Crystal record: In2Ga2PSb3 (P-4m2)

In2Ga2PSb3 was derived from In2Al2PSb3 (P-4m2; itself made from InSb by substitution) by replacing Al by Ga.

Method
VASP relaxed the cell in r2SCAN, with PBE PAW potentials (P, Ga_d, In_d, Sb), a 520 eV cutoff, Gaussian smearing of 0.1 eV. That geometry also served for the hybrid HSE06 (VASP). A copy was also relaxed with PBEsol (VASP).

Computing times, on virtual CPUs of a shared Intel Xeon server
Method | k-points | One run
r2SCAN (VASP) | 8×8×3 | 5.5 min on 1 CPU
PBEsol (VASP) | 8×8×3 | 2.5 min on 1 CPU
TPSS (VASP) | 8×8×3 | 3.7 min on 2 CPUs
HSE06 (VASP) | 8×8×4 | 25 min on 16 CPUs
r2SCANh (VASP) | 4×4×2 | 6.2 min on 16 CPUs
One run is the wall time to compute the 8-atom cell from scratch, at fixed geometry with those k-points, plus any analysis of its bands, orbitals and charges, which differs between methods. HSE06 (VASP) takes its exact exchange from every second k-point along each axis. Semilocal runs correct the energies, forces and stresses of r2SCANh (VASP) for a coarse k-mesh, and a single run's time leaves them out.

Spin-orbit coupling is left out of the properties listed below, though the crystal holds Sb. The formation energy's elemental references include orthorhombic P. The hardness isn't simulated, but is estimated as 0.151 times the shear modulus, by Teter's empirical rule. In tests on known covalent crystals, that was typically within 20% of the measured hardness, and at times 50% off. It leaves out the hardening of real samples by alloying, dopants and other defects.

Structure
Tetragonal, P-4m2 (No. 115), with a = 4.367 Å, c = 12.397 Å
Ga 2g (1/2, 0, 0.1232)
P 1c (1/2, 1/2, 1/2)
In 2g (0, 1/2, 0.3858)
Sb 2e (0, 0, 0.2450), 1b (1/2, 1/2, 0)

In has 2 P at 2.60 and 2 Sb at 2.80 Å; Ga has 4 Sb at 2.66 Å.

Properties
Property | r2SCAN | HSE06 | PBEsol
Band gap (eV) | 0.08 | 0.42 | 0.00
Formation energy (eV/atom) | −0.242 | n/a | −0.106
Volume per atom (Å³) | 29.56 | n/a | 29.18
Bulk modulus (GPa) | 53 | n/a | 52
Vickers hardness estimate (GPa) | 4.5 | n/a | 4.1
Shear modulus (GPa) | 30 | n/a | 27

The r2SCAN gap is so narrow that the bands may be crossed or inverted.

Stability
At 0 K, PBEsol finds no imaginary vibration at the zone centre.